Zn2OS (Pmmn)

This crystal was built from Mg2OS (Pmmn) by replacing Mg by Zn.

Method
Structure relaxed by HSE06 in our DFT code. Also run on that structure: RPA@r2SCAN (VASP). Relaxed separately: r2SCAN (our DFT code).

Computing times, on virtual CPUs of a shared AMD EPYC server
Method | k-points | One run
HSE06 (our DFT code) | 7×6×3 | 42 s on 2 CPUs
r2SCAN (our DFT code) | 7×6×3 | 20 s on 1 CPU
r2SCAN+rVV10 (VASP) | 7×6×3 | not given
mBEEF (VASP) | 7×6×3 | not given
HISS (our DFT code) | 4×4×2 | 44 s on 1 CPU
G0W0@r2SCAN (VASP) | 4×4×2 | not given
evGW@r2SCAN (VASP) | 3×3×2 | not given
RPA@r2SCAN (VASP) | n/a | not given
One run is the wall time to compute the 8-atom cell from scratch, at fixed geometry with those k-points, plus any analysis of its bands, orbitals and charges, which differs between methods. Semilocal runs correct the energies, forces and stresses of HISS (our DFT code) for a coarse k-mesh, and a single run's time leaves them out. The RPA's time for a cell covers about twenty starts of its program, on the primitive cell and several k-meshes, which count as one run.

A machine-learned potential finds that this structure, once disturbed, distorts and gains at least 124 meV per atom. The formation energy's elemental references include the S8 molecule. The RPA's numerical error is about 5 meV per atom in a crystal with a clear gap and 15 in one without, or at times three times that, so it doesn't resolve smaller differences.

Structure
The crystal is orthorhombic (Pmmn). Its primitive cell in POSCAR format:
Zn2OS
1.0
3.5515 0 0
0 4.0517 0
0 0 7.5763
O Zn S
2 4 2
Direct
0 0 0.4155
0.5 0.5 0.5845
0 0 0.149
0.5 0.5 0.851
0 0.5 0.4346
0.5 0 0.5654
0 0 0.8403
0.5 0.5 0.1597

Stability
At 0 K, HSE06 finds it unstable, with imaginary vibration at the zone centre (down to 101i cm⁻¹).

Properties
Band gap (eV): HSE06 gives 2.19, r2SCAN gives 1.65
Formation energy (eV/atom): HSE06 gives −1.007, r2SCAN gives −1.077, RPA@r2SCAN gives −1.199
Volume per atom (Å³): HSE06 gives 13.63, r2SCAN gives 13.51
Harmonic-mean electron mass (m_e): r2SCAN gives 0.261
Harmonic-mean hole mass (m_e): r2SCAN gives 0.59

In HSE06 the gap is indirect. evGW@r2SCAN tends to overestimate gaps. The self-consistent evGW@r2SCAN in the program VASP gives a band gap of 2.66 eV. The hybrid HISS in our DFT code disagrees on the harmonic-mean electron mass, giving 0.577 m_e. LDA in our DFT code disagrees on the harmonic-mean electron mass, giving 0.573 m_e.